Relaxed structures: Na2TiO3

A uniaxial stress strained Na2TiO3 along [001]. Positive strain is tensile. Indices refer to the conventional cell of the ordered crystal (C2/c). The atoms and the rest of the lattice relaxed, so that the only stress is the imposed one.

Na2TiO3 (C2/c), relaxed in PBEsol:
{"group": "C2/c", "cell": {"a": 5.301, "b": 9.185, "c": 10.902, "beta": 99.67}, "sites": [["Na", "4c", 0.25, 0.25, 0], ["Na", "4e", 0, 0.0853, 0.75], ["Na", "8f", 0.2376, 0.0791, 0.4997], ["O", "8f", 0.0873, 0.4141, 0.1487], ["O", "8f", 0.154, 0.1028, 0.1473], ["O", "8f", 0.1549, 0.2751, 0.6492], ["Ti", "4e", 0, 0.2495, 0.25], ["Ti", "4e", 0, 0.4185, 0.75]]}

Na2TiO3 (C2/c), -0.5% uniaxial strain along [001], relaxed in PBEsol:
{"group": "C2/c", "cell": {"a": 5.302, "b": 9.189, "c": 10.848, "beta": 99.53}, "sites": [["Na", "4c", 0.25, 0.25, 0], ["Na", "4e", 0, 0.0853, 0.75], ["Na", "8f", 0.2372, 0.079, 0.4999], ["O", "8f", 0.0878, 0.4141, 0.1484], ["O", "8f", 0.1541, 0.1026, 0.1472], ["O", "8f", 0.1551, 0.2749, 0.649], ["Ti", "4e", 0, 0.2496, 0.25], ["Ti", "4e", 0, 0.4184, 0.75]]}

Na2TiO3 (C2/c), +0.5% uniaxial strain along [001], relaxed in PBEsol:
{"group": "C2/c", "cell": {"a": 5.299, "b": 9.181, "c": 10.957, "beta": 99.81}, "sites": [["Na", "4c", 0.25, 0.25, 0], ["Na", "4e", 0, 0.0853, 0.75], ["Na", "8f", 0.2379, 0.0793, 0.4995], ["O", "8f", 0.0867, 0.414, 0.1491], ["O", "8f", 0.1538, 0.103, 0.1474], ["O", "8f", 0.1547, 0.2753, 0.6494], ["Ti", "4e", 0, 0.2495, 0.25], ["Ti", "4e", 0, 0.4185, 0.75]]}

Na2TiO3 (C2/c), +1% uniaxial strain along [001], relaxed in PBEsol:
{"group": "C2/c", "cell": {"a": 5.298, "b": 9.177, "c": 11.011, "beta": 99.96}, "sites": [["Na", "4c", 0.25, 0.25, 0], ["Na", "4e", 0, 0.0853, 0.75], ["Na", "8f", 0.2383, 0.0794, 0.4993], ["O", "8f", 0.0862, 0.414, 0.1494], ["O", "8f", 0.1535, 0.1032, 0.1476], ["O", "8f", 0.1544, 0.2755, 0.6496], ["Ti", "4e", 0, 0.2495, 0.25], ["Ti", "4e", 0, 0.4185, 0.75]]}

Na2TiO3 (C2/c), +1% uniaxial strain along [001], other dimensions held, relaxed in PBEsol:
{"group": "C2/c", "cell": {"a": 5.302, "b": 9.185, "c": 11.011, "beta": 99.76}, "sites": [["Na", "4c", 0.25, 0.25, 0], ["Na", "4e", 0, 0.0853, 0.75], ["Na", "8f", 0.2385, 0.0795, 0.4995], ["O", "8f", 0.0864, 0.414, 0.1494], ["O", "8f", 0.1541, 0.1031, 0.1477], ["O", "8f", 0.1551, 0.2756, 0.6498], ["Ti", "4e", 0, 0.2494, 0.25], ["Ti", "4e", 0, 0.4186, 0.75]]}
